Relaxed structures: Ta2O5

In Ta2O5, one Ta atom in 12 was replaced by As, Gd or Er. All runs used one cell of 42 atoms, in which the atoms and the lattice relaxed.

As substituting for Ta in Ta2O5 (Cmmm), 1 in 12, relaxed in PBEsol:
42
Lattice="-3.8237 -7.6546 0.0298 5.7868 -0.0004 6.4163 -5.6861 0.0004 6.5057" pbc="T T T"
O -2.859 -5.753 1.284
Ta -2.857 -3.836 1.379
Ta 0.967 0 1.435
O 0.98 -3.751 3.237
O -2.841 -3.904 3.266
O 0.982 0 3.322
O 1.008 -5.668 5.134
Ta 0.997 -3.743 5.13
Ta -2.837 -0.035 5.116
O -2.823 -5.872 5.192
O -6.67 -5.757 5.215
Ta -2.829 -3.911 5.16
O -2.84 -1.987 5.164
O 0.992 -1.783 5.163
As 0.996 0 5.157
O -0.949 -7.647 5.568
O -0.912 -3.827 5.64
O 2.91 -3.779 5.611
O -0.876 -0.007 5.567
O -4.733 -3.876 5.67
O -4.736 0 5.671
O 1.012 0 7.124
O 1.005 -7.644 7.295
O -2.81 -3.843 7.334
O 1.013 -3.812 7.304
O -2.802 -0.01 7.324
O -6.635 -3.827 7.37
Ta 2.93 -0.004 7.736
Ta -4.721 -7.651 7.795
O -4.712 -5.733 7.83
O -0.902 -5.744 7.786
Ta -0.895 -3.827 7.827
O -4.719 -1.901 7.76
O -0.888 -1.911 7.785
O 2.922 -1.921 7.77
Ta -4.719 -3.818 7.855
O 2.851 -0.015 9.648
O -4.611 -7.64 9.706
O -0.88 -3.827 9.713
Ta -4.682 -7.62 11.592
Ta -0.865 -3.827 11.604
O -0.847 -1.898 11.631

Gd substituting for Ta in Ta2O5 (Cmmm), 1 in 12, spin-polarized, relaxed in PBEsol:
42
Lattice="-3.8585 -7.7843 0.0301 5.8574 -0.0091 6.5333 -5.7549 0.0091 6.6238" pbc="T T T"
O -2.906 -5.794 1.342
Ta 0.978 -0.002 1.324
Ta -2.864 -3.896 1.4
O 0.992 -0.002 3.106
O -2.839 -3.796 3.297
O -6.575 -7.727 3.377
O -2.899 -5.639 4.892
O 1.051 -2.149 4.861
O 1.063 -5.886 5.103
O -2.906 -1.901 5.134
Gd 1.008 -0.002 5.223
Ta -6.717 -7.75 5.301
O -6.756 -5.809 5.281
Ta 1.013 -3.963 5.268
Ta -2.854 -3.824 5.298
O 2.968 -3.899 5.746
O -4.794 0.008 5.734
O -4.801 -3.888 5.807
O -0.917 -3.894 5.783
O -4.911 -7.775 5.949
O 3.079 -0.012 5.886
O -2.837 -3.918 7.417
O 1.029 -3.869 7.387
O 4.925 -0.011 7.414
O -6.732 -7.776 7.505
O -6.71 -3.885 7.489
O 1.028 -0.002 7.69
O -0.875 -5.819 7.933
O -4.751 -1.985 7.935
O -0.925 -1.968 7.933
O 2.972 -1.945 7.943
Ta -0.875 -7.773 8.013
O -4.771 -5.842 8.003
Ta -4.793 -3.882 7.994
Ta -0.899 -3.894 7.977
Ta -0.923 -0.015 8.013
O -4.788 -3.982 9.891
O -0.885 -3.894 9.886
O -1.052 -0.051 9.913
Ta -0.87 -3.894 11.802
O -0.841 -1.969 11.814
Ta -0.88 -0.028 11.835

Er substituting for Ta in Ta2O5 (Cmmm), 1 in 12, spin-polarized, relaxed in PBEsol:
42
Lattice="-3.863 -7.7736 0.0301 5.8492 -0.0019 6.4974 -5.7472 0.0019 6.5878" pbc="T T T"
O -2.89 -5.803 1.291
Ta -2.887 -3.889 1.358
Ta 0.977 0 1.354
O 0.991 0 3.155
O -6.638 -7.762 3.346
O -2.859 -3.84 3.263
Ta 1.005 -3.932 5.146
Ta -6.726 -7.753 5.249
O 1.046 -5.858 5.217
O -2.882 -5.719 5.204
Ta -2.855 -3.843 5.176
O 1.032 -2.055 5.174
O -2.895 -1.917 5.248
Er 1.007 0 5.226
O -6.742 -5.813 5.278
O -4.792 -3.879 5.714
O -0.921 -3.887 5.686
O 2.951 -3.895 5.654
O -4.788 0.002 5.704
O -0.811 -7.77 5.821
O -1.029 -0.004 5.823
O -6.706 -3.885 7.427
O -2.837 -3.882 7.398
O 1.022 -3.892 7.368
O 4.91 -0.006 7.385
O -6.724 -7.768 7.476
O 1.025 0 7.565
O -4.768 -1.969 7.849
O 2.964 -1.941 7.824
O -4.772 -5.833 7.884
O -0.899 -5.82 7.872
Ta -4.77 -3.883 7.916
Ta -0.904 -3.887 7.894
O -0.909 -1.954 7.872
Ta 2.98 -0.004 7.905
Ta -4.787 -7.77 7.965
O -4.768 -3.933 9.821
O -0.889 -3.887 9.808
O -0.988 -0.011 9.845
Ta -0.874 -3.887 11.711
Ta -0.87 -0.02 11.747
O -0.854 -1.96 11.775
